Relaxed structures: Sc4InGaN6

In Sc4InGaN6, one N atom in 12 (next to 1 In and 5 Sc) was replaced by C or O. All runs used one cell of 24 atoms, in which the atoms and the lattice relaxed.

Sc4InGaN6 (Pm), relaxed in r2SCAN:
{"group": "Pm", "cell": {"a": 5.514, "b": 3.167, "c": 7.758, "beta": 90.64}, "sites": [["Ga", "1b", 0.1706, 0.5, 0.671], ["In", "1b", 0.8347, 0.5, 0.332], ["N", "1a", 0.0144, 0, 0.5149], ["N", "1a", 0.3259, 0, 0.8273], ["N", "1a", 0.6594, 0, 0.1591], ["N", "1b", 0.1738, 0.5, 0.1634], ["N", "1b", 0.4953, 0.5, 0.504], ["N", "1b", 0.8296, 0.5, 0.8341], ["Sc", "1a", 0.3314, 0, 0.3372], ["Sc", "1a", 0.6687, 0, 0.6654], ["Sc", "1a", 0.9992, 0, 0.9946], ["Sc", "1b", 0.4969, 0.5, 0.997]]}

Sc4InGaN6 (Pm), relaxed in PBEsol:
{"group": "Pm", "cell": {"a": 5.489, "b": 3.152, "c": 7.72, "beta": 90.72}, "sites": [["Ga", "1b", 0.1704, 0.5, 0.6718], ["In", "1b", 0.8347, 0.5, 0.3316], ["N", "1a", 0.0152, 0, 0.5157], ["N", "1a", 0.3265, 0, 0.8282], ["N", "1a", 0.6586, 0, 0.158], ["N", "1b", 0.1749, 0.5, 0.163], ["N", "1b", 0.4955, 0.5, 0.504], ["N", "1b", 0.8284, 0.5, 0.8347], ["Sc", "1a", 0.3317, 0, 0.3366], ["Sc", "1a", 0.6687, 0, 0.6651], ["Sc", "1a", 0.9986, 0, 0.9949], ["Sc", "1b", 0.4967, 0.5, 0.9965]]}

C substituting for N (next to 1 In and 5 Sc) in Sc4InGaN6 (Pm), 1 in 12, relaxed in r2SCAN:
24
Lattice="0 -6.3562 0 5.513 -3.1781 -0.018 -0.0253 3.1781 7.8166" pbc="T T T"
Sc 2.783 -4.767 0.012
Sc 2.779 -1.589 0.042
Sc 0.017 -3.165 0.055
Sc 0.017 -0.013 0.055
N 3.712 -6.347 1.344
N 0.943 -4.767 1.296
N 3.712 -3.187 1.344
N 0.952 -1.589 1.296
Ga 4.629 -7.945 2.526
Ga 4.531 -4.767 2.586
Sc 1.814 -3.177 2.619
Sc 1.814 -0.001 2.619
N 5.402 -6.392 3.736
N 5.402 -3.142 3.736
N 2.762 -4.767 3.856
N 2.701 -1.589 3.887
Sc 3.658 -6.372 5.154
Sc 3.658 -3.162 5.154
In 0.871 -1.589 5.231
In 0.899 1.589 5.229
C 4.551 -4.767 6.51
N 4.542 -1.589 6.52
N 1.877 -3.185 6.571
N 1.877 0.007 6.571

C substituting for N (next to 1 In and 5 Sc) in Sc4InGaN6 (Pm), 1 in 12, relaxed in PBEsol:
24
Lattice="0 -6.3237 0 5.4863 -3.1618 -0.0218 -0.0307 3.1618 7.7735" pbc="T T T"
Sc 2.772 -4.743 0.015
Sc 2.768 -1.581 0.04
Sc 0.022 -3.148 0.051
Sc 0.022 -0.013 0.051
N 3.69 -6.316 1.328
N 0.948 -4.743 1.281
N 3.69 -3.169 1.328
N 0.95 -1.581 1.287
Ga 4.591 -7.905 2.504
Ga 4.513 -4.743 2.562
Sc 1.801 -3.163 2.603
Sc 1.801 0.001 2.603
N 5.369 -6.358 3.707
N 5.369 -3.127 3.707
N 2.745 -4.743 3.836
N 2.69 -1.581 3.862
Sc 3.634 -3.145 5.127
Sc 3.634 -0.016 5.127
In 0.86 -1.581 5.207
In 0.891 1.581 5.201
C 4.519 -4.743 6.476
N 1.869 -3.169 6.543
N 4.511 -1.581 6.485
N 1.869 0.007 6.543

O substituting for N (next to 1 In and 5 Sc) in Sc4InGaN6 (Pm), 1 in 12, relaxed in r2SCAN:
24
Lattice="0 -6.3248 0 5.5131 -3.1624 -0.0398 -0.0562 3.1624 7.7566" pbc="T T T"
Sc 2.769 -4.744 0.002
Sc 2.734 -1.581 0.026
Sc 0.006 -3.141 0.059
Sc 0.006 -0.021 0.059
N 3.706 -6.334 1.312
N 0.897 -4.744 1.299
N 3.706 -3.154 1.312
N 0.926 -1.581 1.274
Ga 4.56 -7.906 2.485
Ga 4.542 -4.744 2.54
Sc 1.817 -6.317 2.57
Sc 1.817 -3.17 2.57
N 5.417 -6.288 3.757
N 2.763 -4.744 3.838
N 5.417 -3.199 3.757
N 2.802 -1.581 3.821
Sc 3.644 -6.345 5.095
Sc 3.644 -3.143 5.095
In 0.948 -1.581 5.121
In 0.864 1.581 5.169
O 4.486 -4.744 6.476
N 1.81 -3.157 6.499
N 4.503 -1.581 6.455
N 1.81 -0.005 6.499

O substituting for N (next to 1 In and 5 Sc) in Sc4InGaN6 (Pm), 1 in 12, relaxed in PBEsol:
24
Lattice="0 -6.2932 0 5.4869 -3.1466 -0.0443 -0.0626 3.1466 7.7189" pbc="T T T"
Sc 2.754 -4.72 0.004
Sc 2.722 -1.573 0.026
Sc 0.006 -3.127 0.054
Sc 0.006 -0.019 0.054
N 3.684 -6.303 1.296
N 0.901 -4.72 1.288
N 3.684 -3.137 1.296
N 0.923 -1.573 1.265
Ga 4.538 -7.866 2.468
Ga 4.524 -4.72 2.51
Sc 1.807 -6.285 2.557
Sc 1.807 -3.155 2.557
N 5.384 -6.256 3.73
N 5.384 -3.184 3.73
N 2.743 -4.72 3.818
N 2.787 -1.573 3.8
Sc 3.622 -6.311 5.072
Sc 3.622 -3.129 5.072
In 0.944 -1.573 5.094
In 0.855 1.573 5.145
O 4.452 -4.72 6.446
N 4.469 -1.573 6.424
N 1.798 -3.142 6.475
N 1.798 -0.005 6.475
